Relaxed structures: Rb2KVF6

In Rb2KVF6, every V atom was replaced by Cr, Ga or Bi. Each began in the structure of Rb2KVF6, and the atoms and the lattice relaxed within its symmetry.

Rb2KVF6 (Fm-3m), spin-polarized, relaxed in LDA (CP2K):
{"group": "Fm-3m", "cell": {"a": 8.643}, "sites": [["F", "24e", 0, 0, 0.2206], ["K", "4b", 0, 0, 0.5], ["Rb", "8c", 0.25, 0.25, 0.25], ["V", "4a", 0, 0, 0]]}

Rb2KCrF6 (Fm-3m), spin-polarized, relaxed in LDA (CP2K):
{"group": "Fm-3m", "cell": {"a": 8.591}, "sites": [["Cr", "4a", 0, 0, 0], ["F", "24e", 0, 0, 0.219], ["K", "4b", 0, 0, 0.5], ["Rb", "8c", 0.25, 0.25, 0.25]]}

Rb2KGaF6 (Fm-3m), relaxed in PBEsol (GPAW) (doubtful):
{"group": "Fm-3m", "cell": {"a": 8.817}, "sites": [["F", "24e", 0, 0, 0.2185], ["Ga", "4a", 0, 0, 0], ["K", "4b", 0, 0, 0.5], ["Rb", "8c", 0.25, 0.25, 0.25]]}

Rb2KGaF6 (Fm-3m), relaxed in LDA (CP2K):
{"group": "Fm-3m", "cell": {"a": 8.613}, "sites": [["F", "24e", 0, 0, 0.2191], ["Ga", "4a", 0, 0, 0], ["K", "4b", 0, 0, 0.5], ["Rb", "8c", 0.25, 0.25, 0.25]]}

Rb2KBiF6 (Fm-3m), unstable to distortion according to a learned potential, relaxed in PBEsol (GPAW):
{"group": "Fm-3m", "cell": {"a": 9.47}, "sites": [["Bi", "4a", 0, 0, 0], ["F", "24e", 0, 0, 0.2369], ["K", "4b", 0, 0, 0.5], ["Rb", "8c", 0.25, 0.25, 0.25]]}

Rb2KBiF6 (Fm-3m), unstable to distortion according to a learned potential, relaxed in LDA (CP2K):
{"group": "Fm-3m", "cell": {"a": 9.293}, "sites": [["Bi", "4a", 0, 0, 0], ["F", "24e", 0, 0, 0.2399], ["K", "4b", 0, 0, 0.5], ["Rb", "8c", 0.25, 0.25, 0.25]]}
